Relaxed structures: CrRh3

The amount of Pt in CrRh3 was varied, by putting it in place of one Rh atom in cells of 32, 16 and 8 atoms. In each cell the atoms and the lattice relaxed.

CrRh3 (Pm-3m), spin-polarized, relaxed in AM05 (VASP):
{"group": "Pm-3m", "cell": {"a": 3.726}, "sites": [["Cr", "1a", 0, 0, 0], ["Rh", "3c", 0, 0.5, 0.5]]}

CrRh3 (Pm-3m), spin-polarized, relaxed in LAK (VASP):
{"group": "Pm-3m", "cell": {"a": 3.865}, "sites": [["Cr", "1a", 0, 0, 0], ["Rh", "3c", 0, 0.5, 0.5]]}

CrRh3 (Pm-3m), spin-polarized, relaxed in HSEsol (our DFT code):
{"group": "Pm-3m", "cell": {"a": 3.755}, "sites": [["Cr", "1a", 0, 0, 0], ["Rh", "3c", 0, 0.5, 0.5]]}

CrRh3 (Pm-3m), spin-polarized, relaxed in vdW-DF2 (SIESTA):
{"group": "Pm-3m", "cell": {"a": 3.921}, "sites": [["Cr", "1a", 0, 0, 0], ["Rh", "3c", 0, 0.5, 0.5]]}

Pt substituting for Rh in CrRh3 (Pm-3m), 4.17% Pt, spin-polarized, relaxed in r2SCAN (our DFT code):
{"group": "P4/mmm", "cell": {"a": 7.577, "c": 7.578}, "sites": [["Cr", "4j", 0.2514, 0.2514, 0], ["Cr", "4k", 0.2499, 0.2499, 0.5], ["Pt", "1a", 0, 0, 0], ["Rh", "1b", 0, 0, 0.5], ["Rh", "1c", 0.5, 0.5, 0], ["Rh", "1d", 0.5, 0.5, 0.5], ["Rh", "2e", 0, 0.5, 0.5], ["Rh", "2f", 0, 0.5, 0], ["Rh", "8s", 0, 0.2511, 0.2518], ["Rh", "8t", 0.2501, 0.5, 0.2503]]}

Pt substituting for Rh in CrRh3 (Pm-3m), 8.33% Pt, spin-polarized, relaxed in r2SCAN (our DFT code):
{"group": "I4/mmm", "cell": {"a": 7.588, "c": 7.588}, "sites": [["Cr", "8h", 0.2485, 0.2485, 0.5], ["Pt", "2a", 0, 0, 0], ["Rh", "2b", 0, 0, 0.5], ["Rh", "4c", 0, 0.5, 0], ["Rh", "16n", 0, 0.251, 0.2516]]}

Pt substituting for Rh in CrRh3 (Pm-3m), 16.7% Pt, spin-polarized, relaxed in r2SCAN (our DFT code):
{"group": "I4/mmm", "cell": {"a": 5.376, "c": 7.602}, "sites": [["Cr", "4c", 0, 0.5, 0], ["Pt", "2b", 0, 0, 0.5], ["Rh", "2a", 0, 0, 0], ["Rh", "8f", 0.25, 0.25, 0.25]]}
